Relaxed structures: EuFe2Si2

In EuFe2Si2, one Fe atom in 10 was replaced by Cr, Mn or Ru. All runs used one cell of 25 atoms, in which the atoms and the lattice relaxed.

Cr substituting for Fe in EuFe2Si2 (I4/mmm), 1 in 10, spin-polarized, relaxed in PBEsol:
{"group": "I-4", "cell": {"a": 8.805, "c": 9.8}, "sites": [["Cr", "2d", 0, 0.5, 0.75], ["Eu", "2a", 0, 0, 0], ["Eu", "8g", 0.0986, 0.6997, 0.4983], ["Fe", "2c", 0, 0.5, 0.25], ["Fe", "8g", 0.098, 0.2035, 0.7491], ["Fe", "8g", 0.1006, 0.1991, 0.2498], ["Si", "4e", 0, 0, 0.3621], ["Si", "8g", 0.1007, 0.7019, 0.1399], ["Si", "8g", 0.1026, 0.7055, 0.8702]]}

Cr substituting for Fe in EuFe2Si2 (I4/mmm), 1 in 10, spin-polarized, relaxed in r2SCAN (doubtful):
{"group": "I-4", "cell": {"a": 9.047, "c": 10.097}, "sites": [["Cr", "2d", 0, 0.5, 0.75], ["Eu", "2a", 0, 0, 0], ["Eu", "8g", 0.0991, 0.7013, 0.4992], ["Fe", "2c", 0, 0.5, 0.25], ["Fe", "8g", 0.0985, 0.2026, 0.7484], ["Fe", "8g", 0.0996, 0.2008, 0.2503], ["Si", "4e", 0, 0, 0.3669], ["Si", "8g", 0.1005, 0.7022, 0.1308], ["Si", "8g", 0.1032, 0.7073, 0.8745]]}

Mn substituting for Fe in EuFe2Si2 (I4/mmm), 1 in 10, spin-polarized, relaxed in PBEsol:
{"group": "I-4", "cell": {"a": 8.786, "c": 9.794}, "sites": [["Eu", "2a", 0, 0, 0], ["Eu", "8g", 0.0989, 0.6999, 0.4984], ["Fe", "2c", 0, 0.5, 0.25], ["Fe", "8g", 0.098, 0.2042, 0.7494], ["Fe", "8g", 0.1005, 0.1989, 0.2494], ["Mn", "2d", 0, 0.5, 0.75], ["Si", "4e", 0, 0, 0.3621], ["Si", "8g", 0.1009, 0.7016, 0.1395], ["Si", "8g", 0.1018, 0.7039, 0.8695]]}

Ru substituting for Fe in EuFe2Si2 (I4/mmm), 1 in 10, spin-polarized, relaxed in PBEsol (doubtful):
{"group": "I-4", "cell": {"a": 8.826, "c": 9.782}, "sites": [["Eu", "2a", 0, 0, 0], ["Eu", "8g", 0.0999, 0.7005, 0.4998], ["Fe", "2c", 0, 0.5, 0.25], ["Fe", "8g", 0.0981, 0.2007, 0.2511], ["Fe", "8g", 0.101, 0.1979, 0.7497], ["Ru", "2d", 0, 0.5, 0.75], ["Si", "4e", 0, 0, 0.3642], ["Si", "8g", 0.1001, 0.6995, 0.1363], ["Si", "8g", 0.1028, 0.7063, 0.8651]]}
